Relaxed structures: TiTaRu2

One point defect at a time was put into TiTaRu2: Ta-on-Ru antisite; Ta vacancy. The perfect cell has 32 atoms. Its lattice was held, and the atoms relaxed.

A neutral Ta-on-Ru antisite in TiTaRu2 (P4/mmm), 32-atom cell, relaxed in PBE (VASP):
{"group": "I4mm", "cell": {"a": 8.8, "c": 12.617}, "sites": [["Ru", "2a", 0, 0, 0.1256], ["Ru", "2a", 0, 0, 0.6304], ["Ru", "2a", 0, 0, 0.872], ["Ru", "4b", 0, 0.5, 0.1289], ["Ru", "4b", 0, 0.5, 0.3713], ["Ru", "8c", 0.2469, 0.2469, 0.8711], ["Ru", "8c", 0.2499, 0.2499, 0.1281], ["Ta", "2a", 0, 0, 0.3726], ["Ta", "8d", 0, 0.2504, 0.5006], ["Ta", "8d", 0, 0.2505, 0.9998], ["Ti", "8d", 0, 0.2498, 0.7498], ["Ti", "8d", 0, 0.2507, 0.2503]]}

A neutral Ta vacancy in TiTaRu2 (P4/mmm), 32-atom cell, relaxed in PBE (VASP):
{"group": "I4/mmm", "cell": {"a": 8.8, "c": 12.617}, "sites": [["Ru", "16n", 0, 0.2484, 0.374], ["Ru", "16n", 0, 0.2494, 0.128], ["Ta", "2b", 0, 0, 0.5], ["Ta", "4c", 0, 0.5, 0], ["Ta", "8h", 0.2416, 0.2416, 0], ["Ti", "4d", 0, 0.5, 0.25], ["Ti", "4e", 0, 0, 0.2437], ["Ti", "8f", 0.25, 0.25, 0.25]]}
